Zr2CoRuNi2Si4 (C222)

This crystal was built from ZrRuNiSi2 (I-4m2; itself made from Co2HfSi2 by substitution) by replacing 50% of the Ru by Pt in an ordered pattern, then replacing Pt by Co.

Structure relaxed by PBE in a DFT program. Relaxed separately: the machine-learned potential PET-OMat-S and r2SCAN.

Computing times, on virtual CPUs of a shared Intel Xeon (Granite Rapids) server
Method | k-points | One run
PBE | 5×6×6 | 2.4 min on 4 CPUs
r2SCAN | 5×6×6 | 2.2 min on 8 CPUs
PET-OMat-S | n/a | 1 s on 1 CPU
One run is the wall time to compute the 10-atom cell from scratch, at fixed geometry with those k-points, plus any analysis of its bands, orbitals and charges, which differs between methods.

The density of states is a broadened average over interpolated bands, and can be 20% or more from the value at the Fermi level itself. Bulk Zr2CoRuNi2Si4 was computed with parallel spins. At its relaxed geometry under PBE, the lower of two antiparallel starts ends within 15 meV per magnetic atom, so the true order is left open. The k-mesh alone can make changes of about 3% in the density of states, so its trend here is hardly resolved.

The crystal is orthorhombic (C222). Its primitive cell in extended XYZ format, in Å:
10
Lattice="-3.7949 3.7949 0 3.7942 3.7942 0 1.8971 1.8971 -4.9328" pbc="T T T"
Si 1.9 5.637 -1.172
Si 1.894 1.951 -1.172
Si 3.74 3.797 -3.761
Si 0.054 3.792 -3.761
Ni 0 1.897 -2.466
Ni -0.001 5.692 -2.466
Zr -3.785 3.785 0
Zr -0.01 3.805 0
Co 1.897 3.794 -2.466
Ru -1.898 3.795 -2.466

Formation energy (eV/atom): PBE gives −0.795, PET-OMat-S gives −0.782
Spin moment per atom (μB): PBE gives 0.06, r2SCAN gives 0.10
Volume per atom (Å³): PBE gives 14.20, PET-OMat-S gives 14.19, r2SCAN gives 13.99
Bulk modulus (GPa): PET-OMat-S gives 172
Density of states at E_F (states/eV per atom): PBE gives 0.50, r2SCAN gives 0.40

It has no band gap in PBE.

At 0 K, PET-OMat-S finds no imaginary vibration in a supercell of 80 atoms.